Relaxed structures: RuSnPb

In RuSnPb, every Ru atom was replaced by Mn, Fe or Os. Each began in the structure of RuSnPb, and the atoms and the lattice relaxed within its symmetry.

RuSnPb (Ima2), relaxed in PBEsol:
{"group": "Ima2", "cell": {"a": 5.786, "b": 6.492, "c": 6.47}, "sites": [["Pb", "4b", 0.25, 0.1581, 0.91], ["Ru", "4a", 0, 0, 0.2577], ["Sn", "4b", 0.25, 0.6712, 0.0823]]}

MnSnPb (Ima2), spin-polarized, relaxed in HSE06 (doubtful):
{"group": "Ima2", "cell": {"a": 5.888, "b": 7.071, "c": 7.018}, "sites": [["Mn", "4a", 0, 0, 0.2595], ["Pb", "4b", 0.25, 0.1561, 0.9083], ["Sn", "4b", 0.25, 0.6754, 0.0822]]}

FeSnPb (Ima2), spin-polarized, relaxed in PBEsol:
{"group": "Ima2", "cell": {"a": 5.356, "b": 6.642, "c": 6.632}, "sites": [["Fe", "4a", 0, 0, 0.2437], ["Pb", "4b", 0.25, 0.6593, 0.0902], ["Sn", "4b", 0.25, 0.1664, 0.9161]]}

FeSnPb (Ima2), spin-polarized, relaxed in HSE06 (doubtful):
{"group": "Ima2", "cell": {"a": 5.491, "b": 6.926, "c": 6.909}, "sites": [["Fe", "4a", 0, 0, 0.244], ["Pb", "4b", 0.25, 0.6595, 0.0905], ["Sn", "4b", 0.25, 0.166, 0.9155]]}

OsSnPb (Ima2), unstable to distortion according to a learned potential, relaxed in HSE06:
{"group": "Ima2", "cell": {"a": 5.815, "b": 6.505, "c": 6.487}, "sites": [["Os", "4a", 0, 0, 0.2584], ["Pb", "4b", 0.25, 0.155, 0.9069], ["Sn", "4b", 0.25, 0.6689, 0.0847]]}

FeSnPb (Ima2), held on the lattice of RuSnPb, spin-polarized, relaxed in PBEsol:
{"group": "Ima2", "cell": {"a": 5.786, "b": 6.492, "c": 6.471}, "sites": [["Fe", "4a", 0, 0, 0.2569], ["Pb", "4b", 0.25, 0.1614, 0.9128], ["Sn", "4b", 0.25, 0.6719, 0.0803]]}

FeSnPb (Ima2), held on the lattice of RuSnPb, spin-polarized, relaxed in HSE06 (doubtful):
{"group": "Ima2", "cell": {"a": 5.848, "b": 6.463, "c": 6.443}, "sites": [["Fe", "4a", 0, 0, 0.2567], ["Pb", "4b", 0.25, 0.1581, 0.9096], ["Sn", "4b", 0.25, 0.6696, 0.0837]]}
